Computed properties of ZrGeSi2O8 (R3m)

This crystal was modelled from SnGeSi2O8 (R3m; itself made from SiO2 by substitution) by replacing Sn by Zr.

How was it computed?
Structure relaxed by PBE in the program VASP. Also run on that structure: the hybrid HSE06@PBE (GPAW). Relaxed separately: the machine-learned potential MACE-MPA-0.

Computing times, on virtual CPUs of a shared server
Method | k-points | One run
PBE (VASP) | 5×5×5 | not given
HSE06@PBE (GPAW) | 3×3×3 | 9.7 min on 4 CPUs
MACE-MPA-0 | n/a | under 1 s on 1 CPU
One run is the wall time to compute the 12-atom cell from scratch, at fixed geometry with those k-points, plus any analysis of its bands, orbitals and charges, which differs between methods.

A machine-learned potential finds that this structure, once disturbed, distorts and gains at least 31 meV per atom.

Where are the atoms?
The crystal is trigonal (R3m). Its primitive cell in POSCAR format:
ZrGeSi2O8
1.0
2.8041 4.8568 0
-2.8041 4.8568 0
0 -3.2379 9.4078
O Si Ge Zr
8 2 1 1
Direct
0.6775 0.6775 0.0325
0.9556 0.4193 0.3306
0.9556 0.9556 0.3306
0.4193 0.9556 0.3306
0.1885 0.1885 0.5656
0.4409 0.9228 0.8047
0.4409 0.4409 0.8047
0.9228 0.4409 0.8047
0.1313 0.1313 0.394
0.6198 0.6198 0.8595
0.2499 0.2499 0.7496
0.7477 0.7477 0.243

What does the calculation predict?
Band gap (eV): PBE gives 3.83, HSE06@PBE gives 5.68
Formation energy (eV/atom): PBE gives −2.566, MACE-MPA-0 gives −2.666
Volume per atom (Å³): PBE gives 21.35, MACE-MPA-0 gives 21.47
Harmonic-mean electron mass (m_e): PBE gives 0.652

In PBE the gap is direct; the valence edge is mainly O p; the conduction edge is mainly Ge s and O s.

What is known of its stability?
At 0 K, MACE-MPA-0 finds it unstable, with imaginary vibration at the zone centre (down to 135i cm⁻¹).